Relaxed structures: Rb2MnCl4

In Rb2MnCl4, one Cl atom in 16 (next to 1 Mn) was replaced by O, Br or I. All runs used one cell of 28 atoms, in which the atoms and the lattice relaxed.

Rb2MnCl4 (I4/mmm), spin-polarized, relaxed in HSE06:
{"group": "I4/mmm", "cell": {"a": 5.084, "c": 16.279}, "sites": [["Cl", "4c", 0, 0.5, 0], ["Cl", "4e", 0, 0, 0.1552], ["Mn", "2a", 0, 0, 0], ["Rb", "4e", 0, 0, 0.3581]]}

Rb2MnCl4 (I4/mmm), spin-polarized, relaxed in PBEsol:
{"group": "I4/mmm", "cell": {"a": 4.96, "c": 15.991}, "sites": [["Cl", "4c", 0, 0.5, 0], ["Cl", "4e", 0, 0, 0.1551], ["Mn", "2a", 0, 0, 0], ["Rb", "4e", 0, 0, 0.3586]]}

Rb2MnCl4 (I4/mmm), spin-polarized, relaxed in r2SCAN:
{"group": "I4/mmm", "cell": {"a": 5.029, "c": 16.211}, "sites": [["Cl", "4c", 0, 0.5, 0], ["Cl", "4e", 0, 0, 0.1557], ["Mn", "2a", 0, 0, 0], ["Rb", "4e", 0, 0, 0.3582]]}

O substituting for Cl (next to 1 Mn) in Rb2MnCl4 (I4/mmm), 1 in 16, spin-polarized, relaxed in HSE06:
28
Lattice="-2.5299 2.5299 -8.0497 10.1342 0 -0.0046 0 -10.1342 -0.0046" pbc="T T T"
Mn 2.538 -7.605 -8.038
Mn 7.599 -7.597 -8.039
Mn 2.53 -2.532 -8.034
Cl 5.081 -2.531 -8.029
Cl 2.546 -0.011 -8.024
Cl 7.598 -0.014 -8.029
Cl 5.078 2.521 -8.024
Mn 7.601 -2.534 -7.817
O 7.618 -2.551 -6.139
Rb 5.121 -5.02 -5.79
Rb -0.047 -0.054 -5.785
Rb 5.129 -0.061 -5.766
Rb -0.056 -5.012 -5.739
Cl 2.523 -7.59 -5.535
Cl 7.628 -7.584 -5.522
Cl 2.517 -2.561 -5.517
Cl 5.102 -5.03 -2.517
Cl -0.037 -0.035 -2.513
Cl 5.111 -0.044 -2.511
Cl -0.031 -5.036 -2.353
Rb 2.515 -7.583 -2.289
Rb 7.613 -7.583 -2.264
Rb 7.623 -2.556 -2.341
Rb 2.516 -2.546 -2.259
Cl 0.005 -7.586 -0.014
Cl 5.066 -7.597 -0.016
Cl 2.519 -5.073 -0.014
Cl 2.529 0.001 -0.012

O substituting for Cl (next to 1 Mn) in Rb2MnCl4 (I4/mmm), 1 in 16, spin-polarized, relaxed in PBEsol:
28
Lattice="-2.4662 2.4662 -7.9116 9.8806 0.0003 -0.0049 -0.0003 -9.8806 -0.0049" pbc="T T T"
Mn 2.476 -7.417 -7.897
Mn 7.409 -7.402 -7.9
Cl -2.459 -4.923 -7.914
Cl 2.474 -4.94 -7.916
Cl -0.017 -2.481 -7.914
Mn 2.461 -2.469 -7.896
Cl 4.954 -2.466 -7.915
Cl 2.487 -0.011 -7.891
Cl 7.407 -0.014 -7.915
Cl 0 2.466 -7.911
Cl 4.951 2.454 -7.891
Mn 7.404 -2.464 -7.7
O 7.408 -2.468 -6.016
Rb 4.995 -4.889 -5.696
Rb -0.051 -0.055 -5.691
Rb 5.017 -0.077 -5.672
Rb -0.046 -4.895 -5.643
Cl 2.466 -7.406 -5.442
Cl 7.432 -7.405 -5.43
Cl 2.465 -2.491 -5.425
Cl 4.957 -4.913 -2.469
Cl -0.027 -0.016 -2.464
Cl 4.973 -0.033 -2.462
Cl -0.021 -4.92 -2.322
Rb 7.43 -2.49 -2.303
Rb 2.457 -7.397 -2.241
Rb 7.42 -7.4 -2.22
Rb 2.459 -2.479 -2.215

O substituting for Cl (next to 1 Mn) in Rb2MnCl4 (I4/mmm), 1 in 16, spin-polarized, relaxed in r2SCAN:
28
Lattice="-2.5021 2.5021 -8.0136 10.022 0.0001 -0.0042 -0.0001 -10.022 -0.0042" pbc="T T T"
Cl -0.001 -7.518 -8.014
Mn 2.511 -7.522 -8
Mn 7.516 -7.514 -8.001
Cl -2.496 -4.998 -8.008
Cl 2.507 -5.01 -8.014
Cl -0.013 -2.515 -8.008
Mn 2.503 -2.505 -7.997
Cl 5.026 -2.5 -8.013
Cl 2.52 -0.01 -8.001
Cl 7.511 -0.015 -8.013
Cl 5.021 2.491 -8.001
Mn 7.514 -2.503 -7.774
O 7.517 -2.506 -6.087
Rb 5.062 -4.963 -5.763
Rb -0.048 -0.051 -5.759
Rb -0.045 -4.966 -5.705
Rb 5.074 -0.063 -5.747
Cl 2.503 -7.514 -5.501
Cl 7.532 -7.514 -5.487
Cl 2.503 -2.521 -5.483
Cl 5.028 -4.988 -2.512
Cl -0.023 -0.017 -2.508
Cl 5.038 -0.027 -2.507
Cl -0.017 -4.994 -2.36
Rb 7.534 -2.523 -2.368
Rb 2.49 -7.501 -2.271
Rb 7.529 -7.504 -2.249
Rb 2.493 -2.518 -2.245

Br substituting for Cl (next to 1 Mn) in Rb2MnCl4 (I4/mmm), 1 in 16, spin-polarized, relaxed in HSE06:
28
Lattice="-2.5429 2.5429 -8.1983 10.1734 -0.0001 -0.0006 0.0001 -10.1734 -0.0006" pbc="T T T"
Cl 5.086 -7.624 -8.193
Cl 2.545 -5.089 -8.198
Cl 2.537 0.001 -8.193
Cl 0.002 2.542 -8.198
Rb 0.016 -5.103 -5.885
Rb 5.071 -5.102 -5.869
Rb 0.016 0.016 -5.868
Rb 5.071 0.016 -5.864
Cl 2.545 -7.631 -5.663
Cl 7.63 -7.632 -5.677
Cl 2.545 -2.543 -5.676
Br 7.63 -2.543 -5.565
Cl 0.009 -5.096 -2.569
Cl 5.079 -5.094 -2.532
Cl 0.008 0.008 -2.532
Cl 5.079 0.008 -2.529
Rb 2.55 -7.636 -2.329
Rb 7.624 -7.637 -2.34
Rb 2.55 -2.537 -2.34
Rb 7.622 -2.535 -2.227
Mn 0.003 -5.09 -0.071
Mn 5.084 -10.171 -0.002
Cl 0 -7.627 -0.017
Cl 2.541 -5.086 -0.017
Mn 5.084 -5.09 -0.007
Cl 7.633 -5.094 -0.014
Cl 0.007 -2.547 -0.014
Mn 0.003 0.003 -0.006

Br substituting for Cl (next to 1 Mn) in Rb2MnCl4 (I4/mmm), 1 in 16, spin-polarized, relaxed in PBEsol:
28
Lattice="-2.4799 2.4799 -8.0504 9.9225 -0.0001 -0.0009 0.0001 -9.9225 -0.0009" pbc="T T T"
Cl 4.961 -7.435 -8.044
Cl 2.473 0.001 -8.043
Rb 0.018 -4.979 -5.79
Rb 4.945 -4.979 -5.771
Rb 0.017 0.017 -5.77
Rb 4.945 0.016 -5.768
Cl 2.48 -7.441 -5.562
Cl 7.444 -7.442 -5.575
Cl 2.48 -2.483 -5.574
Br 7.444 -2.483 -5.466
Cl 0.004 -4.966 -2.524
Cl 4.957 -4.965 -2.486
Cl 0.004 0.004 -2.485
Cl 4.957 0.004 -2.485
Rb 2.486 -7.447 -2.28
Rb 7.437 -7.447 -2.29
Rb 2.486 -2.476 -2.289
Rb 7.436 -2.474 -2.181
Mn 0.003 -4.964 -0.071
Mn 4.959 -9.92 -0.004
Cl 0 -7.439 -0.017
Cl 4.962 -7.443 -0.005
Cl 2.478 -4.961 -0.017
Mn 4.959 -4.964 -0.007
Cl 7.445 -4.97 -0.007
Cl 0.008 -2.484 -0.006
Mn 0.002 0.002 -0.006
Cl 2.482 -0.001 -0.004

Br substituting for Cl (next to 1 Mn) in Rb2MnCl4 (I4/mmm), 1 in 16, spin-polarized, relaxed in r2SCAN:
28
Lattice="-2.5159 2.5159 -8.1591 10.0657 -0.0001 -0.0007 0.0001 -10.0657 -0.0007" pbc="T T T"
Cl 5.032 -7.542 -8.152
Cl 2.509 0.001 -8.151
Rb 0.019 -5.051 -5.861
Rb 5.015 -5.051 -5.843
Rb 0.018 0.018 -5.842
Rb 5.015 0.017 -5.839
Cl 2.515 -7.548 -5.627
Cl 7.552 -7.548 -5.639
Cl 2.515 -2.519 -5.639
Br 7.552 -2.519 -5.527
Cl 0.004 -5.037 -2.565
Cl 5.029 -5.036 -2.531
Cl 0.003 0.004 -2.53
Cl 5.029 0.003 -2.529
Rb 2.521 -7.554 -2.317
Rb 7.545 -7.554 -2.328
Rb 2.521 -2.512 -2.327
Rb 7.543 -2.51 -2.212
Mn 0.003 -5.035 -0.068
Mn 5.031 -10.063 -0.004
Cl 5.033 -7.551 -0.005
Cl 0 -7.547 -0.019
Cl 2.514 -5.033 -0.019
Mn 5.03 -5.036 -0.007
Cl 7.552 -5.041 -0.008
Cl 0.008 -2.519 -0.007
Mn 0.003 0.002 -0.006
Cl 2.518 0 -0.004

I substituting for Cl (next to 1 Mn) in Rb2MnCl4 (I4/mmm), 1 in 16, spin-polarized, relaxed in HSE06:
28
Lattice="-2.5454 2.5454 -8.2925 10.1946 -0.0008 -0.0043 0.0008 -10.1946 -0.0043" pbc="T T T"
Cl 5.096 -7.631 -8.284
Cl 2.533 0.002 -8.28
Rb 0.061 -5.158 -5.974
Rb 5.039 -5.155 -5.942
Rb 0.058 0.059 -5.937
Rb 5.04 0.057 -5.926
Cl 2.553 -7.65 -5.75
Cl 7.651 -7.656 -5.785
Cl 2.558 -2.553 -5.781
I 7.65 -2.553 -5.525
Cl 0.028 -5.125 -2.624
Cl 5.077 -5.117 -2.544
Cl 0.019 0.02 -2.54
Cl 5.079 0.018 -2.538
Rb 2.558 -7.655 -2.351
Rb 7.639 -7.656 -2.388
Rb 2.558 -2.542 -2.384
Rb 7.627 -2.53 -2.104
Mn 0.004 -5.101 -0.151
Mn 0.008 -10.183 -0.021
Mn 5.089 -10.186 -0.019
Cl 5.099 -7.653 -0.006
Cl 0.003 -7.645 -0.043
Cl 2.548 -5.1 -0.043
Mn 5.086 -5.105 -0.021
Cl 7.652 -5.12 -0.041
Cl 0.023 -2.555 -0.036
Cl 2.555 -0.002 -0.002

I substituting for Cl (next to 1 Mn) in Rb2MnCl4 (I4/mmm), 1 in 16, spin-polarized, relaxed in PBEsol:
28
Lattice="-2.4825 2.4825 -8.1342 9.9452 -0.0005 -0.0049 0.0005 -9.9452 -0.0049" pbc="T T T"
Cl 4.971 -7.44 -8.123
Cl 2.467 0.002 -8.118
Rb 0.065 -5.037 -5.874
Rb 4.912 -5.033 -5.837
Rb 0.06 0.061 -5.833
Rb 4.915 0.057 -5.827
Cl 7.468 -7.461 -5.674
Cl 2.488 -2.496 -5.67
Cl 2.486 -7.458 -5.642
I 7.468 -2.496 -5.423
Cl 0.013 -4.985 -2.573
Cl 4.963 -4.981 -2.497
Cl 0.008 0.01 -2.492
Cl 4.963 0.009 -2.497
Rb 2.493 -7.465 -2.302
Rb 7.454 -7.466 -2.335
Rb 2.493 -2.481 -2.33
Rb 7.446 -2.474 -2.058
Mn 0.008 -4.981 -0.144
Cl 0.002 -7.457 -0.044
Cl 4.973 -7.465 -0.02
Cl 2.485 -4.974 -0.044
Mn 4.967 -4.98 -0.02
Cl 7.462 -4.998 -0.02
Cl 0.025 -2.489 -0.016
Mn 0.007 0.006 -0.016
Cl 2.492 -0.001 -0.015
Mn 4.966 0.006 -0.02

I substituting for Cl (next to 1 Mn) in Rb2MnCl4 (I4/mmm), 1 in 16, spin-polarized, relaxed in r2SCAN:
28
Lattice="-2.519 2.519 -8.2458 10.0896 -0.0006 -0.0044 0.0006 -10.0896 -0.0044" pbc="T T T"
Cl 5.043 -7.548 -8.233
Cl 2.503 0.002 -8.229
Rb 0.066 -5.111 -5.946
Rb 4.982 -5.107 -5.911
Rb 0.062 0.063 -5.906
Rb 4.985 0.06 -5.899
Cl 2.522 -7.567 -5.707
Cl 7.577 -7.569 -5.74
Cl 2.524 -2.532 -5.736
I 7.576 -2.531 -5.479
Cl 0.014 -5.059 -2.613
Cl 5.034 -5.055 -2.543
Cl 0.01 0.011 -2.539
Cl 5.035 0.009 -2.541
Rb 7.562 -7.574 -2.376
Rb 2.529 -2.517 -2.371
Rb 2.53 -7.574 -2.342
Rb 7.554 -2.509 -2.082
Mn 0.007 -5.052 -0.142
Mn 0.008 -10.082 -0.021
Mn 5.038 -10.083 -0.026
Cl 0.003 -7.567 -0.049
Cl 5.046 -7.574 -0.019
Mn 5.038 -5.052 -0.021
Cl 7.57 -5.071 -0.024
Cl 2.523 -5.047 -0.049
Cl 0.026 -2.525 -0.02
Cl 2.529 0 -0.015
